Relaxed structures: Zn3Al

In Zn3Al, every Al atom was replaced by Mg or In. Each began in the structure of Zn3Al, and the atoms and the lattice relaxed within its symmetry.

Zn3Al (P63/mmc), relaxed in r2SCAN:
{"group": "P6_3/mmc", "cell": {"a": 5.418, "c": 4.687}, "sites": [["Al", "2d", "1/3", "2/3", 0.75], ["Zn", "6h", 0.1662, 0.3323, 0.25]]}

Zn3Al (P63/mmc), relaxed in r2SCAN+SOC:
{"group": "P6_3/mmc", "cell": {"a": 5.414, "c": 4.694}, "sites": [["Al", "2d", "1/3", "2/3", 0.75], ["Zn", "6h", 0.1662, 0.3324, 0.25]]}

Zn3Mg (P63/mmc), relaxed in r2SCAN+SOC:
{"group": "P6_3/mmc", "cell": {"a": 5.762, "c": 4.338}, "sites": [["Mg", "2d", "1/3", "2/3", 0.75], ["Zn", "6h", 0.1592, 0.3183, 0.25]]}

Zn3In (P63/mmc), relaxed in r2SCAN:
{"group": "P6_3/mmc", "cell": {"a": 5.457, "c": 5.496}, "sites": [["In", "2d", "1/3", "2/3", 0.75], ["Zn", "6h", 0.1645, 0.3291, 0.25]]}

Zn3In (P63/mmc), relaxed in PBEsol:
{"group": "P6_3/mmc", "cell": {"a": 5.492, "c": 5.28}, "sites": [["In", "2d", "1/3", "2/3", 0.75], ["Zn", "6h", 0.1633, 0.3267, 0.25]]}

Zn3In (P63/mmc), relaxed in r2SCAN+SOC:
{"group": "P6_3/mmc", "cell": {"a": 5.453, "c": 5.5}, "sites": [["In", "2d", "1/3", "2/3", 0.75], ["Zn", "6h", 0.1646, 0.3293, 0.25]]}

Zn3Mg (P63/mmc), held on the lattice of Zn3Al, relaxed in r2SCAN:
{"group": "P6_3/mmc", "cell": {"a": 5.421, "c": 4.683}, "sites": [["Mg", "2d", "1/3", "2/3", 0.75], ["Zn", "6h", 0.1633, 0.3266, 0.25]]}

Zn3Mg (P63/mmc), held on the lattice of Zn3Al, relaxed in PBEsol:
{"group": "P6_3/mmc", "cell": {"a": 5.414, "c": 4.662}, "sites": [["Mg", "2d", "1/3", "2/3", 0.75], ["Zn", "6h", 0.1632, 0.3263, 0.25]]}

Zn3Mg (P63/mmc), held on the lattice of Zn3Al, relaxed in r2SCAN+SOC:
{"group": "P6_3/mmc", "cell": {"a": 5.414, "c": 4.693}, "sites": [["Mg", "2d", "1/3", "2/3", 0.75], ["Zn", "6h", 0.1633, 0.3267, 0.25]]}
